Hexagonal BaMgAg from first principles

The starting structure is a calculated one from the Alexandria database (agm003158570).

Structure relaxed by r2SCAN in our DFT code. Relaxed separately: the hybrid HSE06 (our DFT code).

Computing times, on virtual CPUs of a shared AMD EPYC server
Method | k-points | One run
r2SCAN (our DFT code) | 9×9×9 | 43 s on 1 CPU
r2SCAN (VASP) | 9×9×9 | not given
revTPSS (VASP) | 9×9×9 | not given
HSE06 (our DFT code) | 7×7×7 | 67 s on 2 CPUs
One run is the wall time to compute the 3-atom cell from scratch, at fixed geometry with those k-points, plus any analysis of its bands, orbitals and charges, which differs between methods.

The plasma energy is the unscreened one, from the bands' slopes on the Fermi surface, which was sampled on a fine grid of its own, and not on the k-mesh. It is not the plasmon's energy, which is shifted by transitions between bands. Among metals that have been measured, Drude fits to optical data mostly come within 10% of such values for simple and noble metals. They are up to about 40% lower for transition metals and their compounds, and lower still for strongly correlated ones. The mean over directions is a root mean square. The product ρλ of resistivity and mean free path follows from the Fermi surface alone, which was sampled on a fine grid of its own, and not on the k-mesh. It assumes one mean free path λ for all electrons, and gives neither ρ nor λ by itself. The smaller it is, the less resistivity a thin film's or wire's surfaces add. As a guide to real films it is rough: among metals that have been measured, fits to resistivity against thickness match it for some, and are larger for most, at times tenfold. The mean over directions is a harmonic one. HSE06 tends to make a metal's bands too wide and its moments too large, so a GGA is often nearer to measurement.

The crystal is hexagonal (P-6m2). Its primitive cell in extended XYZ format, in Å:
3
Lattice="4.9205 0 0 -2.4603 4.2613 0 0 0 4.7692" pbc="T T T"
Mg 0 2.841 2.385
Ag 2.46 1.42 2.385
Ba 0 0 0

Formation energy (eV/atom): r2SCAN gives −0.146, HSE06 gives −0.155
Volume per atom (Å³): r2SCAN gives 33.33, HSE06 gives 34.01
Drude plasma energy (mean over directions), in eV: r2SCAN gives 4.17
Resistivity times mean free path, ρλ (mean over directions), in 10⁻¹⁶ Ω m²: r2SCAN gives 19.0

It has no band gap in r2SCAN. It has none in HSE06 either. Local-orbital BLYP in the program SIESTA disagrees on the formation energy, giving −0.370 eV/atom. LDA in the program VASP disagrees on the volume per atom, giving 29.82 Å³.

At 0 K, r2SCAN finds no imaginary vibration at the zone centre, though PBEsol in our DFT code finds an imaginary vibration in a supercell of 648 atoms, which may only come from too few k-points.